Tetragonal SnPb3 from first principles

This crystal was built from GeSi3 (P-4m2; itself made from Si by substitution) by replacing Si by Pb, then replacing Ge by Sn.

Method
VASP relaxed the cell in PBE, with PBE PAW potentials (Sn_d, Pb_d), a 520 eV cutoff, Gaussian smearing of 0.1 eV. A copy was also relaxed with the machine-learned potential PET-MAD-S 1.6.

Computing times, on virtual CPUs of a shared server
Method | k-points | One run
PBE (VASP) | 7×7×5 | 2.3 min on 1 CPU
SCAN (VASP) | 7×7×5 | 9.4 min on 1 CPU
PET-MAD-S 1.6 | n/a | under 1 s on 1 CPU
One run is the wall time to compute the 4-atom cell from scratch, at fixed geometry with those k-points, plus any analysis of its bands, orbitals and charges, which differs between methods.

A machine-learned potential finds that this structure, once disturbed, distorts and gains at least 145 meV per atom. The density of states is a broadened average over interpolated bands, and can be 20% or more from the value at the Fermi level itself. The Fermi velocity is from interpolated bands, which at times puts it 10 to 20% too low.

Structure
The crystal is tetragonal (P-4m2). Its primitive cell in JSON:
{"lattice_angstrom": [[0.0, 0.0, 4.9408], [-4.9408, 0.0, 0.0], [0.0, -6.9019, 0.0]], "species": ["Pb", "Pb", "Pb", "Sn"], "fractional": [[0.5, 0.5, 0.5], [0.5, 0.0, 0.2432], [0.0, 0.5, 0.7568], [0.0, 0.0, 0.0]]}

Properties
Property | PBE | PET-MAD-S 1.6
Formation energy (eV/atom) | 0.207 | 0.148
Volume per atom (Å³) | 42.12 | 39.75
Bulk modulus (GPa) | n/a | 34
Density of states at E_F (states/eV per atom) | 0.26 | n/a
Highest phonon at Γ (cm⁻¹) | n/a | 148
Mean Fermi velocity (10⁵ m/s) | 6.0 | n/a

It has no band gap in PBE, and the states at the Fermi level are mainly Pb p and Sn p. With 10×10×7 k-points in place of 7×7×5, PBE gives a mean Fermi velocity of 7.0 × 10⁵ m/s.

Stability
At 0 K, local-orbital PBE in the program CP2K finds no imaginary vibration at the zone centre, though PET-MAD-S 1.6 finds a vibration that is very soft or unstable. In PBE it is unstable against its elements.